Trigonal AgInCl2 from first principles

AgInCl2 was derived from AgCuCl2 (R-3m; itself made from AgCl by substitution) by replacing Cu by In.

How was it computed?
PBEsol: plane-wave DFT (VASP), gave the structure
PET-MAD-S 1.6: machine-learned potential, relaxed for itself
PBE: all-electron DFT (FLEUR), at the PBEsol geometry

Computing times, on virtual CPUs of a shared server
Method | k-points | One run
PBEsol (VASP) | 9×9×9 | not given
PBE (FLEUR) | 9×9×9 | 3.8 min on 2 CPUs
PET-MAD-S 1.6 | n/a | under 1 s on 1 CPU
One run is the wall time to compute the 4-atom cell from scratch, at fixed geometry with those k-points, plus any analysis of its bands, orbitals and charges, which differs between methods.

A machine-learned potential finds that this structure, once disturbed, distorts and gains at least 25 meV per atom. In PBEsol, the valence edge lies off the points of symmetry and was only roughly located, which at times puts the hole mass 10% or more off.

Where are the atoms?
{"space_group": "R-3m (No. 166, hexagonal axes)", "abc_angstrom": [4.031, 4.031, 20.902], "angles": [90, 90, 120], "sites": [["Cl", "6c", 0, 0, 0.2347], ["In", "3a", 0, 0, 0], ["Ag", "3b", 0, 0, 0.5]]}

In has 6 Cl at 3.11 Å; Ag has 6 Cl at 2.73 Å.

What does the calculation predict?
Band gap (eV): PBEsol gives 1.44, PBE gives 1.56
Formation energy (eV/atom): PBEsol gives −0.578, PET-MAD-S 1.6 gives −0.764
Volume per atom (Å³): PBEsol gives 24.51, PET-MAD-S 1.6 gives 25.96
Bulk modulus (GPa): PET-MAD-S 1.6 gives 33
Harmonic-mean hole mass (m_e): PBEsol gives 0.53
Highest TO phonon at Γ (cm⁻¹): PBEsol gives 186, PET-MAD-S 1.6 gives 177

In PBEsol the gap is indirect; the valence edge is mainly Cl p, Ag d and In s.

What is known of its stability?
At 0 K, PBEsol finds no imaginary vibration at the zone centre, though PET-MAD-S 1.6 finds it unstable, with imaginary vibration in a supercell of 16 atoms (down to 62i cm⁻¹).